Relaxed structures: Sr3AlO4H

One point defect at a time was put into Sr3AlO4H: O vacancy; Al vacancy; Sr vacancy (10-fold site). The perfect cell has 36 atoms. Its lattice was held, and the atoms relaxed.

Sr3AlO4H (I4/mcm), relaxed in r2SCAN+D4:
{"group": "I4/mcm", "cell": {"a": 6.713, "c": 11.159}, "sites": [["Al", "4b", 0, 0.5, 0.25], ["H", "4c", 0, 0, 0], ["O", "16l", 0.1432, 0.3568, 0.3518], ["Sr", "4a", 0, 0, 0.25], ["Sr", "8h", 0.1679, 0.3321, 0]]}

A neutral O vacancy in Sr3AlO4H (I4/mcm), 36-atom cell, relaxed in r2SCAN:
35
Lattice="0 6.7349 0 6.7349 0 0 0 0 -11.1725" pbc="T T T"
Sr 1.133 4.5 -11.153
O 2.423 5.79 -9.551
O 4.34 0.973 -9.481
O 0.939 2.392 -9.537
O 5.76 4.306 -9.537
Sr 6.695 0.148 -8.418
Sr 3.516 3.328 -8.418
Al 3.352 6.719 -8.374
Al 0.096 3.463 -8.342
O 2.39 0.933 -7.229
O 5.814 2.447 -7.23
O 4.301 5.757 -7.229
Sr 4.496 1.129 -5.587
Sr 1.123 2.195 -5.562
H 3.338 3.356 -5.594
Sr 5.562 4.49 -5.562
Sr 2.234 5.602 -5.579
H 6.723 6.705 -5.594
O 0.947 4.314 -3.959
O 2.398 0.943 -3.93
O 5.759 2.392 -3.921
O 4.31 5.765 -3.93
Sr 3.357 3.359 -2.778
Al 6.731 3.363 -2.798
Al 3.358 6.726 -2.787
Sr 6.726 6.725 -2.778
O 4.321 0.954 -1.652
O 0.967 2.406 -1.667
O 5.774 4.334 -1.667
O 2.392 5.76 -1.662
H 6.729 0.006 -0.011
Sr 2.236 1.134 0.001
Sr 5.614 2.247 0
H 3.373 3.361 -0.011
Sr 4.501 5.603 0.001

A neutral O vacancy in Sr3AlO4H (I4/mcm), 36-atom cell, relaxed in PBEsol:
35
Lattice="0 6.6823 0 6.6823 0 0 0 0 -11.1419" pbc="T T T"
Sr 2.22 1.123 -11.14
Sr 5.573 2.232 -11.137
Sr 1.122 4.463 -11.123
Sr 4.464 5.561 -11.14
O 4.313 0.972 -9.464
O 0.943 2.368 -9.517
O 5.709 4.284 -9.517
O 2.391 5.732 -9.531
Sr 6.641 0.155 -8.396
Sr 3.496 3.3 -8.396
Al 0.108 3.449 -8.312
Al 3.323 6.664 -8.349
O 2.36 0.934 -7.199
O 5.762 2.421 -7.203
O 4.275 5.701 -7.199
Sr 4.46 1.118 -5.574
H 3.309 3.329 -5.583
Sr 2.218 5.559 -5.565
H 6.67 6.65 -5.583
Sr 1.112 2.179 -5.547
Sr 5.52 4.453 -5.547
O 0.948 4.289 -3.959
O 2.368 0.943 -3.929
O 5.704 2.363 -3.919
O 4.284 5.71 -3.929
Sr 3.332 3.333 -2.769
Al 6.678 3.337 -2.79
Al 3.332 6.673 -2.779
Sr 6.674 6.674 -2.769
O 0.969 2.377 -1.654
O 5.718 4.31 -1.654
O 4.298 0.956 -1.639
O 2.364 5.705 -1.649
H 6.677 0.007 -0.012
H 3.348 3.336 -0.012

A neutral O vacancy in Sr3AlO4H (I4/mcm), 36-atom cell, relaxed in r2SCAN+D4:
35
Lattice="0 6.7129 0 6.7129 0 0 0 0 -11.1587" pbc="T T T"
Sr 5.597 2.241 -11.156
Sr 1.128 4.485 -11.14
O 4.326 0.97 -9.471
O 0.943 2.388 -9.522
O 5.744 4.299 -9.522
O 2.41 5.767 -9.536
Sr 6.674 0.143 -8.408
Sr 3.499 3.317 -8.408
Al 3.341 6.697 -8.363
Al 0.098 3.455 -8.328
O 2.38 0.933 -7.221
O 5.793 2.437 -7.222
O 4.289 5.736 -7.221
Sr 4.48 1.124 -5.582
Sr 1.117 2.188 -5.556
H 3.325 3.345 -5.591
Sr 5.544 4.474 -5.556
Sr 2.226 5.582 -5.574
H 6.701 6.681 -5.591
O 0.946 4.302 -3.953
O 2.388 0.942 -3.925
O 5.738 2.382 -3.916
O 4.298 5.744 -3.925
Sr 3.346 3.348 -2.775
Al 6.708 3.352 -2.794
Al 3.347 6.704 -2.783
Sr 6.704 6.703 -2.775
O 0.965 2.396 -1.665
O 5.752 4.322 -1.665
O 2.383 5.739 -1.66
O 4.31 0.953 -1.65
H 6.707 0.007 -0.011
Sr 2.229 1.129 0.001
H 3.363 3.351 -0.011
Sr 4.486 5.586 0.001

A neutral Al vacancy in Sr3AlO4H (I4/mcm), 36-atom cell, spin-polarized, relaxed in r2SCAN:
{"group": "P-42m", "cell": {"a": 6.735, "c": 11.173}, "sites": [["Al", "1a", 0, 0, 0], ["Al", "1b", 0.5, 0.5, 0.5], ["Al", "1d", 0.5, 0.5, 0], ["H", "4m", 0, 0.5, 0.251], ["O", "4n", 0.1435, 0.1435, 0.1014], ["O", "4n", 0.1472, 0.1472, 0.3893], ["O", "4n", 0.3577, 0.3577, 0.6015], ["O", "4n", 0.3577, 0.3577, 0.8975], ["Sr", "2e", 0, 0.5, 0], ["Sr", "2f", 0, 0.5, 0.5], ["Sr", "4n", 0.1661, 0.1661, 0.7439], ["Sr", "4n", 0.3344, 0.3344, 0.2465]]}

A neutral Al vacancy in Sr3AlO4H (I4/mcm), 36-atom cell, spin-polarized, relaxed in PBEsol:
{"group": "P-42m", "cell": {"a": 6.682, "c": 11.142}, "sites": [["Al", "1a", 0, 0, 0], ["Al", "1b", 0.5, 0.5, 0.5], ["Al", "1d", 0.5, 0.5, 0], ["H", "4m", 0, 0.5, 0.2509], ["O", "4n", 0.1454, 0.1454, 0.1015], ["O", "4n", 0.146, 0.146, 0.3863], ["O", "4n", 0.356, 0.356, 0.6017], ["O", "4n", 0.3561, 0.3561, 0.8969], ["Sr", "2e", 0, 0.5, 0], ["Sr", "2f", 0, 0.5, 0.5], ["Sr", "4n", 0.1654, 0.1654, 0.7431], ["Sr", "4n", 0.3342, 0.3342, 0.2472]]}

A neutral Al vacancy in Sr3AlO4H (I4/mcm), 36-atom cell, spin-polarized, relaxed in r2SCAN+D4:
{"group": "P-42m", "cell": {"a": 6.713, "c": 11.159}, "sites": [["Al", "1a", 0, 0, 0], ["Al", "1b", 0.5, 0.5, 0.5], ["Al", "1d", 0.5, 0.5, 0], ["H", "4m", 0, 0.5, 0.251], ["O", "4n", 0.1438, 0.1438, 0.1014], ["O", "4n", 0.1472, 0.1472, 0.3899], ["O", "4n", 0.3574, 0.3574, 0.6015], ["O", "4n", 0.3574, 0.3574, 0.8975], ["Sr", "2e", 0, 0.5, 0], ["Sr", "2f", 0, 0.5, 0.5], ["Sr", "4n", 0.1661, 0.1661, 0.7439], ["Sr", "4n", 0.3343, 0.3343, 0.2467]]}

A neutral Sr vacancy (10-fold site) in Sr3AlO4H (I4/mcm), 36-atom cell, spin-polarized, relaxed in r2SCAN:
{"group": "P422", "cell": {"a": 6.735, "c": 11.173}, "sites": [["Al", "2e", 0, 0.5, 0], ["Al", "2f", 0, 0.5, 0.5], ["H", "2g", 0, 0, 0.2299], ["H", "2h", 0.5, 0.5, 0.2391], ["O", "8p", 0.1429, 0.3582, 0.1013], ["O", "8p", 0.1545, 0.3827, 0.3939], ["Sr", "1a", 0, 0, 0], ["Sr", "1c", 0.5, 0.5, 0], ["Sr", "1d", 0.5, 0.5, 0.5], ["Sr", "8p", 0.1689, 0.3236, 0.7483]]}

A neutral Sr vacancy (10-fold site) in Sr3AlO4H (I4/mcm), 36-atom cell, spin-polarized, relaxed in PBEsol:
{"group": "P422", "cell": {"a": 6.682, "c": 11.142}, "sites": [["Al", "2e", 0, 0.5, 0], ["Al", "2f", 0, 0.5, 0.5], ["H", "2g", 0, 0, 0.2283], ["H", "2h", 0.5, 0.5, 0.2371], ["O", "8p", 0.1447, 0.3567, 0.1019], ["O", "8p", 0.1567, 0.3821, 0.3928], ["Sr", "1a", 0, 0, 0], ["Sr", "1c", 0.5, 0.5, 0], ["Sr", "1d", 0.5, 0.5, 0.5], ["Sr", "8p", 0.1683, 0.3243, 0.7473]]}

A neutral Sr vacancy (10-fold site) in Sr3AlO4H (I4/mcm), 36-atom cell, spin-polarized, relaxed in r2SCAN+D4:
{"group": "P422", "cell": {"a": 6.713, "c": 11.159}, "sites": [["Al", "2e", 0, 0.5, 0], ["Al", "2f", 0, 0.5, 0.5], ["H", "2g", 0, 0, 0.2298], ["H", "2h", 0.5, 0.5, 0.239], ["O", "8p", 0.1433, 0.3579, 0.1013], ["O", "8p", 0.1548, 0.3822, 0.394], ["Sr", "1a", 0, 0, 0], ["Sr", "1c", 0.5, 0.5, 0], ["Sr", "1d", 0.5, 0.5, 0.5], ["Sr", "8p", 0.1687, 0.3237, 0.7485]]}
